LiAsNF (R3m)

LiAsNF was modelled from NaAsNCl (R3m; itself made from NaBiS2 by substitution) by replacing Cl by F, then replacing Na by Li.

How was it computed?
We optimised the atoms and lattice with plane-wave PBE+D3(BJ) in VASP, keeping the symmetry. We then ran the hybrid HSE06@PBE (GPAW) on the result. For comparison we relaxed it with the machine-learned potential SevenNet-0+D3(BJ).

Computing times, on virtual CPUs of a shared server
Method | k-points | One run
PBE+D3(BJ) (VASP) | 10×10×10 | not given
r2SCAN (GPAW) | 10×10×10 | 14 min on 2 CPUs
HSE06@PBE (GPAW) | 6×6×6 | 8 min on 2 CPUs
SevenNet-0+D3(BJ) | n/a | under 1 s on 1 CPU
One run is the wall time to compute the 4-atom cell from scratch, at fixed geometry with those k-points, plus any analysis of its bands, orbitals and charges, which differs between methods.

A machine-learned potential finds that this structure, once disturbed, distorts and gains at least 22 meV per atom.

What does the calculation predict?
Band gap (eV): PBE+D3(BJ) gives 1.46, HSE06@PBE gives 2.54
Formation energy (eV/atom): PBE+D3(BJ) gives −1.155, SevenNet-0+D3(BJ) gives −1.204
Volume per atom (Å³): PBE+D3(BJ) gives 12.15, SevenNet-0+D3(BJ) gives 13.78
Mean static permittivity: PBE+D3(BJ) gives 9.7
Harmonic-mean electron mass (m_e): PBE+D3(BJ) gives 0.634
Harmonic-mean hole mass (m_e): PBE+D3(BJ) gives 1.46

In PBE+D3(BJ) the gap is indirect; the valence edge is mainly N p and F p; the conduction edge is mainly N p and As p.

What is known of its stability?
At 0 K, PBE+D3(BJ) finds almost no stiffness against one strain, though PBE+D3(BJ) in the program Quantum ESPRESSO finds no imaginary vibration at the zone centre.

Where are the atoms?
The crystal is trigonal (R3m). Its primitive cell in fractional coordinates:
a, b, c = 2.99, 2.99, 6.509 Å; α, β, γ = 90°, 103.28°, 120°
N 0.5194 0.2597 0.7791
Li 0.9539 0.4769 0.4308
F 0.5692 0.7846 0.3539
As 0.9575 0.9787 0.9362